Relaxed structures: SnSi8C

Films of SnSi8C with (010) faces were cut to different thicknesses. Each has the bulk's composition, and bare surfaces. Indices refer to the conventional cell of the ordered crystal (Cm). The in-plane lattice was held at the bulk's, and all atoms relaxed.

The (010) surface of SnSi8C (Cm), 3.7 Å film, relaxed in r2SCAN:
20
Lattice="19.0569 -0.0095 0 -0.0209 5.347 0 0 0 14.8605" pbc="T T F"
Si 15.203 1.178 6.023
Si 3.913 0.89 6.07
Si 19.032 1.162 6.068
Si 7.745 1.167 6.437
Si 1.866 0.117 6.947
Si 17.094 0.256 7.023
Si 5.819 0.148 7.272
C 11.259 1.148 7.262
Sn 13.181 0.242 7.353
Si 0.136 3.001 7.384
Si 9.675 0.323 7.477
Sn 3.642 2.92 7.507
Si 15.337 2.817 7.589
C 1.72 3.827 7.598
Si 7.555 2.934 7.838
Si 11.384 2.786 7.913
Si 17.263 3.836 8.424
Si 13.431 3.558 8.79
Si 9.493 3.841 8.792
Si 5.664 3.856 8.838

The (010) surface of SnSi8C (Cm), 3.7 Å film, relaxed in PBEsol:
20
Lattice="19.0171 -0.0008 0 -0.0184 5.3375 0 0 0 14.8605" pbc="T T F"
Si 15.188 1.157 5.99
Si 3.911 0.876 6.106
Si 18.979 1.166 6.096
Si 7.72 1.152 6.372
Si 1.856 0.143 7.016
Si 17.044 0.265 7.082
C 11.235 1.154 7.219
Si 5.83 0.157 7.313
Sn 13.16 0.265 7.344
Si 9.648 0.332 7.44
Si 0.13 3.001 7.42
Si 15.329 2.825 7.547
Sn 3.642 2.934 7.516
C 1.717 3.824 7.641
Si 11.356 2.811 7.844
Si 7.526 2.935 7.778
Si 17.22 3.82 8.489
Si 13.41 3.544 8.755
Si 9.461 3.835 8.765
Si 5.67 3.826 8.871

The (010) surface of SnSi8C (Cm), 5.6 Å film, relaxed in r2SCAN:
30
Lattice="19.0569 -0.0095 0 -0.0209 5.347 0 0 0 16.7209" pbc="T T F"
Si 15.232 1.675 6.004
Si 7.597 1.477 6.129
Si 6.005 5.022 6.082
Sn 13.102 0.263 6.584
Si 4.072 0.76 6.766
Si 16.848 0.335 7.006
Si 9.566 0.508 6.979
C 11.234 1.26 6.955
Si 19.042 1.133 7.068
Si 1.921 5.239 7.128
Si 8.073 2.08 8.36
Si 15.252 2.296 8.36
Si 11.411 2.452 8.36
Sn 3.773 2.793 8.36
Si 0.17 3.015 8.36
Si 13.357 3.728 8.36
C 1.821 3.82 8.36
Si 17.022 3.818 8.36
Si 9.553 3.905 8.36
Si 5.445 4.774 8.36
Si 1.921 5.239 9.593
Si 16.848 0.335 9.715
Si 9.566 0.508 9.742
Si 19.042 1.133 9.653
C 11.234 1.26 9.766
Si 4.072 0.76 9.955
Sn 13.102 0.263 10.137
Si 7.597 1.477 10.592
Si 6.005 5.022 10.639
Si 15.232 1.675 10.717

The (010) surface of SnSi8C (Cm), 5.6 Å film, relaxed in PBEsol:
30
Lattice="19.0171 -0.0008 0 -0.0184 5.3375 0 0 0 16.7209" pbc="T T F"
Si 7.436 1.636 6.148
Si 15.314 1.743 6.055
Si 6.194 4.888 6.087
Sn 13.02 0.559 6.591
Si 4.183 0.485 6.841
Si 9.486 0.796 6.983
C 11.154 1.549 6.954
Si 16.767 0.218 7.112
Si 19.012 0.826 7.105
Si 1.992 5.01 7.154
Si 7.926 2.348 8.36
Si 14.96 2.39 8.36
Sn 3.86 2.588 8.36
Si 0.204 2.754 8.36
Si 11.285 2.755 8.36
C 1.874 3.547 8.36
Si 16.993 3.575 8.36
Si 13.254 4.004 8.36
Si 9.422 4.171 8.36
Si 5.634 4.491 8.36
Si 16.767 0.218 9.609
Si 19.012 0.826 9.616
Si 1.992 5.01 9.567
Si 9.486 0.796 9.738
C 11.154 1.549 9.766
Si 4.183 0.485 9.88
Sn 13.02 0.559 10.13
Si 7.436 1.636 10.573
Si 6.194 4.888 10.633
Si 15.314 1.743 10.666

The (010) surface of SnSi8C (Cm), 7.4 Å film, relaxed in r2SCAN:
40
Lattice="19.0569 -0.0095 0 -0.0209 5.347 0 0 0 18.5814" pbc="T T F"
Si 15.276 1.606 5.988
Si 3.685 1.058 6.094
Si 7.756 1.441 6.139
Si 0.138 1.367 6.506
Sn 13.135 0.226 6.71
Si 5.802 0.353 6.844
Si 17.082 0.425 6.888
Si 9.65 0.277 6.952
C 11.228 1.119 6.989
Si 1.916 0.008 7.219
Si 15.372 2.498 8.225
Sn 3.541 2.604 8.235
Si 7.643 2.565 8.235
Si 0.197 2.854 8.332
Si 13.28 3.592 8.289
Si 5.774 3.951 8.334
Si 17.185 3.979 8.347
Si 11.359 2.254 8.403
Si 9.593 3.871 8.424
C 1.746 3.973 8.465
C 11.285 1.295 10.116
Si 9.736 0.175 10.249
Si 0.075 1.202 10.158
Si 7.667 1.31 10.235
Si 15.313 1.272 10.247
Si 1.82 4.932 10.179
Si 3.762 0.923 10.292
Si 17.161 5.233 10.346
Sn 13.059 5.272 10.347
Si 5.833 5.176 10.357
Si 11.434 2.676 11.363
Si 0.111 2.955 11.629
C 1.689 3.797 11.592
Si 15.32 3.022 11.737
Si 7.543 3.103 11.693
Sn 3.596 2.904 11.871
Si 9.656 4.035 12.075
Si 17.274 4.11 12.443
Si 13.203 3.727 12.487
Si 5.737 4.284 12.593

The (010) surface of SnSi8C (Cm), 7.4 Å film, relaxed in PBEsol:
40
Lattice="19.0171 -0.0008 0 -0.0184 5.3375 0 0 0 18.5814" pbc="T T F"
Si 15.222 1.634 5.961
Si 3.658 1.084 6.106
Si 7.736 1.43 6.089
Si 0.137 1.377 6.568
Sn 13.119 0.23 6.729
Si 5.779 0.394 6.884
Si 17.009 0.486 6.948
Si 9.605 0.269 6.963
C 11.198 1.098 6.956
Si 1.927 0.037 7.296
Si 7.623 2.534 8.191
Si 15.399 2.461 8.226
Sn 3.527 2.583 8.287
Si 13.29 3.544 8.256
Si 5.764 3.934 8.327
Si 11.343 2.237 8.369
Si 0.203 2.878 8.374
Si 9.57 3.847 8.429
Si 17.15 4 8.376
C 1.759 3.965 8.511
C 11.277 1.296 10.07
Si 9.72 0.209 10.207
Si 0.07 1.179 10.152
Si 7.651 1.332 10.205
Si 1.825 4.907 10.212
Si 3.79 0.876 10.325
Si 15.282 1.265 10.254
Sn 13.026 5.252 10.294
Si 5.881 5.13 10.355
Si 17.122 5.202 10.39
Si 11.427 2.706 11.286
Si 0.087 2.938 11.619
Si 7.492 3.155 11.634
C 1.68 3.768 11.626
Si 15.278 3.063 11.697
Sn 3.601 2.899 11.853
Si 9.636 4.045 12.013
Si 13.158 3.752 12.475
Si 17.235 4.098 12.493
Si 5.704 4.303 12.621
